Relaxed structures: MnRh

Films of MnRh with (110) faces were cut to different thicknesses. Each has the bulk's composition, and bare surfaces. The in-plane lattice was held at the bulk's, and all atoms relaxed.

The (110) surface of MnRh (Pm-3m), 4.2 Å film, spin-polarized, relaxed in PBEsol (VASP):
4
Lattice="2.9877 0 0 0 4.2253 0 0 0 15.113" pbc="T T F"
Mn 0 2.113 6.396
Rh 1.494 0 6.657
Rh 1.494 2.113 8.456
Mn 0 0 8.717

The (110) surface of MnRh (Pm-3m), 8.5 Å film, spin-polarized, relaxed in PBEsol (VASP):
8
Lattice="2.9877 0 0 0 4.2253 0 0 0 19.339" pbc="T T F"
Mn 0 2.113 6.44
Rh 1.494 0 6.652
Mn 0 0 8.624
Rh 1.494 2.113 8.63
Rh 1.494 0 10.709
Mn 0 2.113 10.715
Rh 1.494 2.113 12.687
Mn 0 0 12.899

The (110) surface of MnRh (Pm-3m), 12.7 Å film, spin-polarized, relaxed in PBEsol (VASP):
12
Lattice="2.9877 0 0 0 4.2253 0 0 0 23.5649" pbc="T T F"
Mn 0 2.113 6.435
Rh 1.494 0 6.643
Mn 0 0 8.622
Rh 1.494 2.113 8.623
Rh 1.494 0 10.728
Mn 0 2.113 10.724
Mn 0 0 12.841
Rh 1.494 2.113 12.837
Rh 1.494 0 14.942
Mn 0 2.113 14.943
Rh 1.494 2.113 16.921
Mn 0 0 17.13

The (110) surface of MnRh (Pm-3m), 16.9 Å film, spin-polarized, relaxed in PBEsol (VASP):
16
Lattice="2.9877 0 0 0 4.2253 0 0 0 27.7909" pbc="T T F"
Mn 0 2.113 6.438
Rh 1.494 0 6.647
Mn 0 0 8.621
Rh 1.494 2.113 8.628
Rh 1.494 0 10.725
Mn 0 2.113 10.721
Mn 0 0 12.841
Rh 1.494 2.113 12.831
Mn 0 2.113 14.95
Rh 1.494 0 14.959
Mn 0 0 17.07
Rh 1.494 2.113 17.066
Rh 1.494 0 19.163
Mn 0 2.113 19.17
Rh 1.494 2.113 21.144
Mn 0 0 21.352
